Relaxed structures: GaN

Films of GaN with (10-10) faces were cut to different thicknesses. Each has the bulk's composition, and bare surfaces. The in-plane lattice was held at the bulk's, and all atoms relaxed.

The (10-10) surface of GaN (P63mc), 13.9 Å film, relaxed in PBE (Quantum ESPRESSO):
20
Lattice="3.2176 0 0 0 5.2418 0 0 0 25.0801" pbc="T T F"
N 1.609 3.287 6.509
Ga 1.609 5.097 6.77
Ga 0 2.662 7.319
N 0 0.692 7.402
Ga 0 0 9.33
N 0 3.28 9.28
N 1.609 0.671 10.215
Ga 1.609 2.653 10.195
Ga 1.609 0.019 12.087
N 1.609 3.287 12.075
N 0 0.666 13.005
Ga 0 2.64 12.993
Ga 0 0.033 14.885
N 0 3.292 14.865
N 1.609 0.659 15.8
Ga 1.609 2.621 15.75
N 1.609 3.313 17.678
Ga 1.609 0.042 17.761
Ga 0 2.476 18.31
N 0 0.666 18.571
